Cubic TaRhCu4 from first principles

This crystal was modelled from TaPtCu4 (F-43m) by replacing Pt by Rh.

Method
The geometry is from r2SCAN (our DFT code, 500 eV cutoff) under symmetry constraints. Values from PBEsol (our DFT code) follow a separate relaxation.

Computing times, on virtual CPUs of a shared AMD EPYC server
Method | k-points | One run
r2SCAN (our DFT code) | 9×9×9 | 44 s on 1 CPU
PBEsol (our DFT code) | 9×9×9 | 25 s on 1 CPU
r2SCAN+SOC (VASP) | 9×9×9 | not given
TM (VASP) | 9×9×9 | not given
HSE06 (our DFT code) | 7×7×7 | 60 s on 4 CPUs
PBEsol+DMFT (w2dynamics) | 16×16×16 | not given
One run is the wall time to compute the 6-atom cell from scratch, at fixed geometry with those k-points, plus any analysis of its bands, orbitals and charges, which differs between methods. DMFT's k-points and times are for primitive cells, which can have fewer atoms, and one run covers its bands and all the iterations of its loop.

The plasma energy is the unscreened one, from the bands' slopes on the Fermi surface, which was sampled on a fine grid of its own, and not on the k-mesh. It is not the plasmon's energy, which is shifted by transitions between bands. Among metals that have been measured, Drude fits to optical data mostly come within 10% of such values for simple and noble metals. They are up to about 40% lower for transition metals and their compounds, and lower still for strongly correlated ones. Spin-orbit coupling can matter with Ta: in tests on metals with 5d elements, it lowered the plasma energy by 5% typically and 17% at most. The resistivity is only the part that phonons cause in a perfect, ordered crystal, by the Boltzmann equation with harmonic phonons and no thermal expansion. In tests, half of 74 compounds measured 1.1 to 2 times r2SCAN's value, or 1.2 to 2.1 times PBEsol's, in part from their defects. A quarter measured more, carbides often several times as much, and a few about a third less than was computed. Spin-orbit coupling is left out, and can matter with Ta: in tests with Ta, W, Re, Ir and Pt, leaving it out put the resistivity 4 to 36% low.

Structure
The crystal is cubic (F-43m). Its primitive cell in POSCAR format:
TaRhCu4
1.0
0 3.3534 3.3534
3.3534 0 3.3534
3.3534 3.3534 0
Cu Ta Rh
4 1 1
Direct
0.3753 0.874 0.3753
0.3753 0.3753 0.874
0.3753 0.3753 0.3753
0.874 0.3753 0.3753
0 0 0
0.75 0.75 0.75

Properties
Formation energy (eV/atom): r2SCAN gives −0.151, PBEsol gives −0.143
Volume per atom (Å³): r2SCAN gives 12.57, PBEsol gives 12.43
Resistivity from phonons at 300 K (mean over directions), in μΩ cm: r2SCAN gives 22.8, PBEsol gives 22.8
Drude plasma energy (mean over directions), in eV: r2SCAN gives 2.36, PBEsol gives 2.58

It has no band gap in r2SCAN. It has none in HSE06 either. In VASP, PBEsol gives a Drude plasma energy (mean over directions) of 2.48 eV (while in our DFT code it gives 2.58 eV). Local-orbital BLYP in the program SIESTA disagrees on the volume per atom, giving 13.52 Å³. Dynamical mean-field theory (PBEsol+DMFT in w2dynamics; U = 4.5 eV and J = 0.67 eV on Rh d) describes the paramagnet at 600 K. Such results depend on U and J. The paramagnet is a Fermi liquid. It has a mass enhancement of 1.0 and no large unscreened d moment.

Stability
At 0 K, r2SCAN finds no imaginary vibration in a supercell of 162 atoms.